Crystal record: PbSi3Ge2Sn2 (Fmm2)

This crystal was built from Si2GeSn (Pmm2; itself made from Si by substitution) by replacing 25% of the Si by Pb in an ordered pattern.

PBEsol: plane-wave DFT (GPAW), gave the structure
PET-OMAD-S: machine-learned potential, relaxed for itself

Computing times, on virtual CPUs of a shared server
Method | k-points | One run
PBEsol (GPAW) | 7×7×7 | 2.8 min on 6 CPUs
PET-OMAD-S | n/a | under 1 s on 1 CPU
One run is the wall time to compute the 8-atom cell from scratch, at fixed geometry with those k-points, plus any analysis of its bands, orbitals and charges, which differs between methods.

The density of states is a broadened average over interpolated bands, and can be 20% or more from the value at the Fermi level itself.

The crystal is orthorhombic (Fmm2). Its primitive cell in fractional coordinates:
a, b, c = 5.929, 5.929, 7.289 Å; α, β, γ = 114.16°, 114.16°, 89.64°
Pb 0.8647 0.3647 0.2294
Si 0.3611 0.8611 0.2222
Si 0.0152 0.5152 0.9923
Si 0.4771 0.9771 0.9923
Ge 0.1361 0.1361 0.7723
Ge 0.6361 0.6361 0.7723
Sn 0.7343 0.7753 0.5097
Sn 0.2753 0.2343 0.5097

Property | PBEsol | PET-OMAD-S
Formation energy (eV/atom) | 0.164 | 0.161
Volume per atom (Å³) | 26.16 | 26.17
Bulk modulus (GPa) | n/a | 56
Density of states within 0.4 eV of E_F (states/eV per atom) | 0.10 | n/a

It has no band gap in PBEsol.

At 0 K, PET-OMAD-S finds no imaginary vibration in a supercell of 64 atoms. In PBEsol it is unstable against its elements.